Magnetic moments of LuCo2P2 (I4/mmm)

The starting structure is that of PrPt2P2 (I4/mmm), with Pt replaced by Co, and Pr replaced by Lu.

VASP relaxed the atoms and the lattice in PBE, with PBE PAW potentials (P, Co, Lu_3), a 520 eV cutoff, Gaussian smearing of 0.1 eV and 7×7×7 k-points along the computed cell's own vectors. The spins are collinear and spin–orbit coupling is left out, so no moment has an orbital part. An atom's moment is the part within a sphere round it, so the atoms' moments needn't add up to the cell's. In a test, a search of spin orders like the one below ended with antiparallel spins for three in four known antiferromagnets, and with parallel ones for seven in eight ferromagnets.

Computing times, on virtual CPUs of a shared server
Method | k-points | Work | Runs | Total CPU time
PBE (VASP) | 7×7×7 | 1 cell of 10 atoms, relaxed | 6 | 2.2 h
A total includes any relaxation, mostly from another method's geometry, and further runs for band edges, spin states, other properties or references, whose cells and meshes can differ.

The PBE formation energy is against the pure elements, each relaxed by the same method, and has no fitted corrections. In a test on known compounds, such values lay typically 0.05 eV per atom from measured enthalpies, and over 0.18 in one case of ten. It doesn't show whether the crystal is stable against other compounds.

Property | Method and value
Net spin moment of the 10-atom cell | PBE gives 0.01 μB
Formation energy | PBE gives −0.952 eV/atom
Volume | PBE gives 13.51 Å³ per atom

In PBE the state given has no atom with a moment of 0.1 μB or more, and no gap or one of under 0.1 eV. Its spins started with sizes of 2.5 μB on Co. The crystal was first relaxed from a start with parallel spins, and two other patterns of signs were then tried at that geometry. The first state is the one given. The nearest other had no atom with a moment of 0.1 μB or more, with a net moment of 0.00 μB for this cell, and lay within 1 meV per atom of Co of it, above or below. So small a difference leaves the true order open. The relaxation kept the symmetry of the atoms and their starting spins. Any distortions of under 0.02 Å were then averaged out.

The crystal is tetragonal (I4/mmm). Its 10-atom cell in extended XYZ format, in Å:
10
Lattice="0 -3.8364 0 -3.8364 0 0 1.9182 -1.9182 -9.1818" pbc="T T T"
P -1.918 -1.918 -7.853
P 0 -3.836 -1.329
P -1.918 -3.836 -4.591
P 0 -1.918 -4.591
Co -1.918 -1.918 -5.651
Co 0 -3.836 -3.531
Co 0 -1.918 0
Co -1.918 0 0
Lu -1.918 -1.918 -2.281
Lu 0 -3.836 -6.901

Spin moments in μB, in the same order of atoms:
PBE: 0.00 0.00 0.00 0.00 0.00 0.00 0.01 0.01 0.00 0.00